Crystal record: Zn3V2O8 (C2/m)

This crystal was modelled from Ca3V2O8 (C2/m) by replacing Ca by Zn.

HSE06: hybrid DFT (VASP), gave the structure
r2SCAN: meta-GGA DFT (VASP), relaxed for itself
PBEsol+U: local-orbital DFT (SIESTA; U = 2.5 eV on V 3d), at the HSE06 geometry

Computing times, on virtual CPUs of a shared Intel Xeon server
Method | k-points | One run
HSE06 (VASP) | 3×3×3 | not given
r2SCAN (VASP) | 5×5×4 | not given
PBEsol+U (SIESTA) | 5×5×4 | 69 s on 2 CPUs
TASK (VASP) | 5×5×4 | not given
mBJ (VASP) | 5×5×4 | not given
Hartree-Fock (VASP) | 3×3×2 | not given
HSE06+BSE (VASP) | 5×5×4 | not given
One run is the wall time to compute the 13-atom cell from scratch, at fixed geometry with those k-points, plus any analysis of its bands, orbitals and charges, which differs between methods. Semilocal runs correct the energies, forces and stresses of HSE06 (VASP) for a coarse k-mesh, and a single run's time leaves them out. The time of a method with +BSE in its name includes its semilocal bands and screening, but not the run whose gap it borrows.

The cell's proportions changed by 54% as it relaxed. The HSE06 k-mesh is coarse, which can put its gap about 0.05 eV off.

The crystal is monoclinic (C2/m). Its primitive cell in extended XYZ format, in Å:
13
Lattice="5.1659 -2.8687 1.2423 5.1659 2.8687 1.2423 -1.8364 0 5.0777" pbc="T T T"
O 1.606 0 1.845
O 6.889 0 5.718
O 1.757 0 5.073
O 6.739 0 2.489
O 3.996 -1.475 2.241
O 4.5 1.475 5.321
O 4.5 -1.475 5.321
O 3.996 1.475 2.241
Zn 0 0 0
Zn 0.604 0 3.458
Zn 7.892 0 4.104
V 3.311 0 1.608
V 5.184 0 5.954

Band gap (eV): HSE06 gives 4.38, r2SCAN gives 2.96, PBEsol+U gives 2.91
Formation energy (eV/atom): HSE06 gives −2.001, r2SCAN gives −2.112
Volume per atom (Å³): HSE06 gives 12.58, r2SCAN gives 12.13
Harmonic-mean electron mass (m_e): r2SCAN gives 2.592, PBEsol+U gives 2.232

In HSE06 the gap is indirect; the valence edge is mainly O p. Hartree-Fock typically makes a semiconductor's gap 5.9 eV too wide. Hartree-Fock in the program VASP disagrees on the band gap, giving 13.43 eV. The machine-learned potential MACE-MPA-0 has no result, as it relaxes the crystal to another structure. Excitons were added by the Bethe-Salpeter equation (HSE06+BSE, in VASP), on PBEsol bands moved rigidly to the gap of HSE06. In tests, such excitons' binding energies lay up to 35% above those of published calculations. The ions are held still. In a polar crystal their screening weakens the real binding, at times severalfold if it is well under 1 eV. The equation's k-mesh and limited bands can put its refractive index 5% off, or 10% near the absorption edge. HSE06's gap is often 1 to 3 eV too narrow in a wide-gap crystal, and about 1 eV in a thin film, which puts the excitons too low by as much, and an index up to 15% too high. In HSE06+BSE, the lowest direct exciton's binding energy is 1.18 eV, the lowest bright exciton's energy is 3.40 eV and the mean refractive index at 589 nm is 2.12. The binding energy counts from the smallest direct gap, and that exciton is bright.

A sample of this composition has been made, with a cell that fits Cmce (Gopal et al., 1971).

At 0 K, PBEsol in the program VASP finds it unstable against strain.